Computed properties of CoPtAl2 (Imm2)

CoPtAl2 was modelled from CoNiAl2 (Imm2; itself made from NiAl by substitution) by replacing Ni by Pt.

How was it computed?
Structure relaxed by PBE in the program VASP. Also run on that structure: MS2 (VASP). Relaxed separately: the machine-learned potential MACE-MPA-0.

Computing times, on virtual CPUs of a shared server
Method | k-points | One run
PBE (VASP) | 8×8×8 | 2.4 min on 4 CPUs
MS2 (VASP) | 8×8×8 | 6 min on 8 CPUs
MACE-MPA-0 | n/a | under 1 s on 1 CPU
One run is the wall time to compute the 12-atom cell from scratch, at fixed geometry with those k-points, plus any analysis of its bands, orbitals and charges, which differs between methods.

The density of states is a broadened average over interpolated bands, and can be 20% or more from the value at the Fermi level itself. The properties listed below are for a state with no moment on Co. A review of the runs doubts the density of states, as the average over energy may be far from the value at the Fermi level itself, and can even change the other way.

Where are the atoms?
The crystal is orthorhombic (Imm2). Its primitive cell in POSCAR format:
CoPtAl2
1.0
-4.001 0 0
0 6.6047 0
-2.0005 -3.3023 -5.999
Al Co Pt
6 3 3
Direct
0.5083 0.7258 0.9834
0.5083 0.2576 0.9834
0.1627 0.0973 0.6745
0.8287 0.9154 0.3426
0.1627 0.5773 0.6745
0.8287 0.4272 0.3426
0.9992 0.5008 0.0017
0.6682 0.3318 0.6635
0.6659 0.8341 0.6682
0.0023 0.9977 0.9954
0.3328 0.1672 0.3344
0.3322 0.6678 0.3356

What does the calculation predict?
Property | Method and value
Formation energy (eV/atom) | PBE gives −0.759, MACE-MPA-0 gives −0.758
Volume per atom (Å³) | PBE gives 13.21, MACE-MPA-0 gives 13.16
Bulk modulus (GPa) | MACE-MPA-0 gives 192
Density of states within 0.4 eV of E_F (states/eV per atom) | PBE gives 0.44, MS2 gives 0.36

It has no band gap in PBE. The force field EAM has no result, as it relaxes the crystal to another structure.

What is known of its stability?
At 0 K, MACE-MPA-0 finds no imaginary vibration in a supercell of 48 atoms.